Relaxed structures: HgZn3SSe3

One point defect at a time was put into HgZn3SSe3: Hg-on-Zn antisite (next to 2 S and 2 Se); S-on-Se antisite (next to 1 Hg and 3 Zn); Se interstitial. The perfect cell has 32 atoms. Its lattice was held, and the atoms relaxed.

HgZn3SSe3 (P1), relaxed in HSE06:
32
Lattice="6.7408 -6.0741 -0.0013 5.5138 2.0247 6.953 -1.227 -8.0987 6.9544" pbc="T T T"
Se 0.441 -2.025 1.253
Hg 3.055 -2.024 1.657
Se 3.763 -4.049 3.191
Zn 6.195 -8.099 3.526
Zn 6.195 -4.05 3.526
Se 6.802 -10.124 4.824
Se 6.802 -6.074 4.824
Se 6.802 -2.025 4.824
Zn 2.493 -8.099 5.291
Zn 9.234 -6.075 5.289
Zn 2.493 -4.05 5.291
S 3.097 -10.124 6.396
S 3.097 -6.074 6.396
S 9.838 -4.05 6.394
S 3.097 -2.025 6.396
Zn 5.4 -10.124 6.889
Zn 5.4 -6.074 6.889
Zn 12.141 -4.05 6.888
Zn 5.4 -2.025 6.889
Se 5.954 -12.148 8.206
Se 5.954 -8.099 8.206
Se 5.954 -4.05 8.206
Hg 8.569 -8.098 8.61
Hg 1.828 -6.073 8.611
Hg 8.569 -4.048 8.61
Se 9.277 -10.123 10.144
Se 2.536 -8.098 10.145
Se 9.277 -6.073 10.144
Zn 4.968 -8.099 10.48
Zn 4.968 -4.05 10.48
Se 5.575 -6.074 11.778
Zn 8.007 -10.124 12.244

A neutral Hg-on-Zn antisite (next to 2 S and 2 Se) in HgZn3SSe3 (P1), 32-atom cell, relaxed in HSE06:
32
Lattice="6.7408 -6.0741 -0.0013 5.5138 2.0247 6.953 -1.227 -8.0987 6.9544" pbc="T T T"
Se 0.451 -1.999 1.268
Hg 3.052 -1.986 1.643
Se 3.853 -4.052 3.052
Zn 6.156 -8.057 3.51
Zn 6.247 -4.051 3.519
Se 6.632 -10.12 4.783
Se 6.815 -6.071 4.831
Se 6.805 -2.028 4.833
Zn 2.489 -8.137 5.294
Zn 9.242 -6.038 5.301
Hg 2.463 -4.047 5.264
S 3.085 -10.142 6.388
S 9.852 -4.028 6.379
S 3.144 -6.209 6.465
S 3.133 -1.894 6.483
Zn 5.371 -10.125 6.916
Zn 5.436 -6.109 6.906
Zn 12.147 -4.043 6.883
Zn 5.427 -1.996 6.906
Se 5.979 -12.151 8.194
Se 5.981 -8.122 8.226
Se 5.93 -4.051 8.196
Hg 1.831 -6.118 8.626
Hg 8.532 -4.054 8.554
Hg 8.586 -8.086 8.667
Se 9.253 -10.151 10.132
Se 9.247 -6.023 10.144
Se 2.55 -8.117 10.173
Zn 4.978 -8.106 10.486
Zn 4.933 -4.082 10.461
Se 5.575 -6.077 11.775
Zn 8.005 -10.124 12.239

A neutral Hg-on-Zn antisite (next to 2 S and 2 Se) in HgZn3SSe3 (P1), 32-atom cell, relaxed in PBEsol:
32
Lattice="6.6677 -6.0003 0.0017 5.4571 2.0001 6.8848 -1.2105 -8.0005 6.8831" pbc="T T T"
Se 0.432 -1.972 1.255
Hg 3.015 -1.957 1.62
Se 3.827 -4.003 3.024
Zn 6.092 -7.957 3.48
Zn 6.191 -4.003 3.49
Se 6.554 -9.996 4.738
Se 6.749 -5.997 4.789
Se 6.739 -2.004 4.79
Zn 2.464 -8.045 5.244
Hg 2.44 -3.997 5.222
Zn 9.145 -5.96 5.256
S 3.055 -10.022 6.315
S 9.752 -3.976 6.308
S 3.123 -6.147 6.394
S 3.109 -1.859 6.414
Zn 5.309 -10.003 6.845
Zn 5.383 -6.038 6.834
Zn 12.015 -3.994 6.813
Zn 5.372 -1.97 6.834
Se 5.905 -12.003 8.11
Se 5.908 -8.026 8.146
Se 5.85 -4.002 8.113
Hg 1.812 -6.05 8.529
Hg 8.434 -4.002 8.457
Hg 8.496 -7.988 8.578
Se 9.161 -10.032 10.043
Se 2.537 -8.019 10.086
Se 9.154 -5.943 10.056
Zn 4.937 -8.007 10.387
Zn 4.887 -4.035 10.361
Se 5.525 -6.003 11.662
Zn 7.924 -10.001 12.121

A neutral Hg-on-Zn antisite (next to 2 S and 2 Se) in HgZn3SSe3 (P1), 32-atom cell, relaxed in r2SCAN:
32
Lattice="6.7122 -6.0351 0.001 5.4928 2.0117 6.9316 -1.2194 -8.0467 6.9306" pbc="T T T"
Se 0.43 -1.983 1.266
Hg 3.029 -1.965 1.636
Se 3.858 -4.027 3.045
Zn 6.129 -8.001 3.506
Zn 6.231 -4.026 3.515
Se 6.595 -10.054 4.77
Se 6.798 -6.032 4.822
Se 6.786 -2.016 4.824
Zn 2.483 -8.095 5.275
Zn 9.21 -5.99 5.287
Hg 2.453 -4.02 5.251
S 3.077 -10.081 6.357
S 3.149 -6.19 6.434
S 9.82 -3.997 6.351
S 3.136 -1.862 6.456
Zn 5.343 -10.061 6.891
Zn 5.421 -6.075 6.88
Zn 12.096 -4.016 6.859
Zn 5.409 -1.979 6.88
Se 5.94 -12.072 8.166
Se 5.942 -8.074 8.202
Se 5.879 -4.025 8.169
Hg 8.48 -4.027 8.516
Hg 8.55 -8.038 8.633
Hg 1.821 -6.083 8.582
Se 9.222 -10.092 10.115
Se 9.216 -5.981 10.126
Se 2.557 -8.062 10.158
Zn 4.914 -4.059 10.434
Zn 4.968 -8.054 10.46
Se 5.564 -6.038 11.742
Zn 7.978 -10.059 12.202

A neutral S-on-Se antisite (next to 1 Hg and 3 Zn) in HgZn3SSe3 (P1), 32-atom cell, relaxed in HSE06:
32
Lattice="6.7408 -6.0741 -0.0013 5.5138 2.0247 6.953 -1.227 -8.0987 6.9544" pbc="T T T"
Se 0.434 -2.009 1.254
Hg 3.046 -2.03 1.661
Se 3.784 -4.051 3.182
Zn 6.232 -4.049 3.437
Zn 6.201 -8.108 3.54
Se 6.8 -10.14 4.843
Se 6.806 -6.058 4.807
Se 6.8 -2.031 4.795
Zn 2.501 -8.112 5.298
Zn 9.241 -6.061 5.292
Zn 2.502 -4.053 5.282
S 3.115 -10.139 6.41
S 3.081 -6.078 6.405
S 9.854 -4.035 6.407
S 3.097 -2.021 6.39
Zn 5.42 -10.197 6.942
Zn 5.395 -6.081 6.879
Zn 12.157 -3.977 6.943
Zn 5.404 -2.017 6.873
S 5.957 -12.148 8.204
Se 5.952 -8.114 8.204
Se 5.948 -4.049 8.2
Hg 8.57 -8.094 8.61
Hg 1.764 -6.071 8.601
Hg 8.559 -4.05 8.611
Se 9.265 -10.134 10.134
Se 2.522 -8.084 10.134
Se 9.28 -6.074 10.149
Zn 4.96 -8.082 10.482
Zn 4.963 -4.058 10.479
Se 5.573 -6.068 11.805
Zn 8.003 -10.121 12.244

A neutral S-on-Se antisite (next to 1 Hg and 3 Zn) in HgZn3SSe3 (P1), 32-atom cell, relaxed in PBEsol:
32
Lattice="6.6677 -6.0003 0.0017 5.4571 2.0001 6.8848 -1.2105 -8.0005 6.8831" pbc="T T T"
Se 0.415 -1.985 1.241
Hg 3.01 -2.004 1.636
Se 3.752 -4.002 3.163
Zn 6.172 -4 3.406
Zn 6.14 -8.01 3.514
Se 6.733 -10.018 4.802
Se 6.739 -5.983 4.765
Se 6.733 -2.008 4.752
Zn 9.145 -5.987 5.247
Zn 2.479 -4.005 5.233
Zn 2.478 -8.015 5.251
S 3.089 -10.017 6.336
S 3.054 -6.005 6.332
S 9.754 -3.985 6.336
S 3.07 -1.996 6.314
Zn 5.336 -6.008 6.807
Zn 5.346 -1.993 6.8
Zn 5.362 -10.076 6.873
Zn 12.025 -3.927 6.877
S 5.881 -12.001 8.122
Se 5.877 -8.016 8.122
Se 5.872 -4 8.118
Hg 8.479 -7.995 8.515
Hg 1.738 -5.996 8.503
Hg 8.466 -4.001 8.517
Se 9.176 -10.012 10.046
Se 2.506 -7.983 10.043
Se 9.191 -6 10.062
Zn 4.915 -7.983 10.383
Zn 4.919 -4.01 10.38
Se 5.523 -5.995 11.694
Zn 7.922 -9.998 12.126

A neutral S-on-Se antisite (next to 1 Hg and 3 Zn) in HgZn3SSe3 (P1), 32-atom cell, relaxed in r2SCAN:
32
Lattice="6.7122 -6.0351 0.001 5.4928 2.0117 6.9316 -1.2194 -8.0467 6.9306" pbc="T T T"
Se 0.411 -1.996 1.251
Hg 3.024 -2.017 1.648
Se 3.779 -4.026 3.187
Zn 6.211 -4.023 3.433
Zn 6.179 -8.056 3.539
Se 6.781 -10.075 4.835
Se 6.787 -6.018 4.798
Se 6.781 -2.018 4.786
Zn 2.495 -8.061 5.284
Zn 9.208 -6.021 5.278
Zn 2.498 -4.028 5.265
S 3.111 -10.075 6.376
S 3.078 -6.039 6.372
S 9.821 -4.008 6.376
S 3.094 -2.008 6.354
Zn 5.382 -2.004 6.846
Zn 5.396 -10.132 6.917
Zn 5.373 -6.043 6.853
Zn 12.104 -3.951 6.92
S 5.911 -12.07 8.178
Se 5.91 -8.063 8.179
Se 5.904 -4.023 8.175
Hg 8.531 -8.04 8.572
Hg 1.748 -6.03 8.563
Hg 8.516 -4.025 8.576
Se 9.239 -10.068 10.118
Se 2.525 -8.03 10.115
Se 9.253 -6.035 10.134
Zn 4.946 -8.03 10.456
Zn 4.949 -4.032 10.453
Se 5.561 -6.029 11.773
Zn 7.977 -10.056 12.205

A neutral Se interstitial in HgZn3SSe3 (P1), 32-atom cell, relaxed in HSE06:
33
Lattice="6.7408 -6.0741 -0.0013 5.5138 2.0247 6.953 -1.227 -8.0987 6.9544" pbc="T T T"
Hg 2.997 -1.916 1.618
Zn 6.12 -8.22 3.091
Se 3.664 -3.978 3.098
Zn 6.059 -3.792 3.188
Se 7.009 -5.976 3.525
Se 6.808 -9.995 4.684
Se 6.858 -2.09 4.729
Zn 2.518 -8.066 5.246
Zn 2.484 -4.019 5.247
Zn 9.473 -6.082 5.459
Se 7.087 -6.585 5.765
S 3.079 -10.073 6.342
S 3.042 -6.047 6.38
S 9.912 -3.966 6.38
S 3.228 -2.132 6.427
Zn 5.389 -9.963 6.7
Zn 5.508 -2.186 6.766
Zn 5.204 -6.004 7.171
Se 5.982 -11.996 7.944
Se 5.994 -0.063 7.861
Se 5.884 -8.139 8.293
Se 6.001 -4.01 8.288
Hg 8.506 -8.155 8.535
Hg 8.634 -4.055 8.562
Hg 1.766 -6.076 8.655
Se 9.223 -6.112 10.049
Se 9.306 -10.112 10.108
Se 2.56 -8.082 10.184
Zn 4.968 -8.113 10.549
Zn 4.98 -3.97 10.5
Se 5.621 -6.029 11.692
Zn 8.05 -10.084 12.187
Zn 4.244 -6 13.722

A neutral Se interstitial in HgZn3SSe3 (P1), 32-atom cell, relaxed in PBEsol:
33
Lattice="6.6677 -6.0003 0.0017 5.4571 2.0001 6.8848 -1.2105 -8.0005 6.8831" pbc="T T T"
Hg 2.968 -1.887 1.599
Zn 6.072 -8.097 3.068
Se 3.619 -3.94 3.08
Zn 5.985 -3.758 3.169
Se 7.003 -5.888 3.489
Se 6.738 -9.865 4.644
Se 6.797 -2.071 4.683
Zn 2.496 -7.966 5.202
Zn 2.452 -3.975 5.203
Zn 9.344 -6.007 5.397
Se 6.988 -6.575 5.743
S 3.049 -9.952 6.273
S 3 -5.971 6.312
S 9.803 -3.918 6.295
S 3.202 -2.102 6.34
Zn 5.329 -9.837 6.63
Zn 5.453 -2.165 6.688
Zn 5.131 -5.917 7.101
Se 5.921 -0.063 7.775
Se 5.898 -11.854 7.865
Se 5.806 -8.038 8.215
Se 5.932 -3.955 8.21
Hg 8.42 -8.043 8.43
Hg 8.548 -4.018 8.459
Hg 1.743 -6.008 8.565
Se 9.216 -9.982 10.01
Se 9.143 -6.037 9.972
Se 2.557 -7.984 10.094
Zn 4.932 -3.913 10.403
Zn 4.934 -8.013 10.465
Se 5.573 -5.949 11.578
Zn 7.973 -9.956 12.063
Zn 4.196 -5.932 13.579

A neutral Se interstitial in HgZn3SSe3 (P1), 32-atom cell, relaxed in r2SCAN:
33
Lattice="6.7122 -6.0351 0.001 5.4928 2.0117 6.9316 -1.2194 -8.0467 6.9306" pbc="T T T"
Hg 2.97 -1.887 1.615
Zn 6.096 -8.171 3.072
Se 3.654 -3.95 3.1
Zn 6.036 -3.774 3.166
Se 6.983 -5.943 3.513
Se 6.789 -9.919 4.675
Se 6.844 -2.096 4.715
Zn 2.518 -8.012 5.227
Zn 2.479 -3.996 5.23
Zn 9.443 -6.045 5.459
Se 7.061 -6.51 5.769
S 3.067 -10.008 6.312
S 3.034 -6.008 6.347
S 9.887 -3.935 6.349
S 3.229 -2.124 6.395
Zn 5.359 -9.89 6.664
Zn 5.494 -2.19 6.735
Zn 5.171 -5.961 7.157
Se 5.951 -0.068 7.818
Se 5.946 -11.91 7.902
Se 5.82 -8.09 8.276
Se 5.964 -3.982 8.276
Hg 8.441 -8.115 8.485
Hg 8.604 -4.035 8.527
Hg 1.753 -6.044 8.633
Se 9.194 -6.087 10.027
Se 9.282 -10.042 10.09
Se 2.57 -8.031 10.181
Zn 4.961 -8.07 10.541
Zn 4.965 -3.935 10.48
Se 5.615 -5.988 11.654
Zn 8.026 -10.017 12.148
Zn 4.237 -5.959 13.666
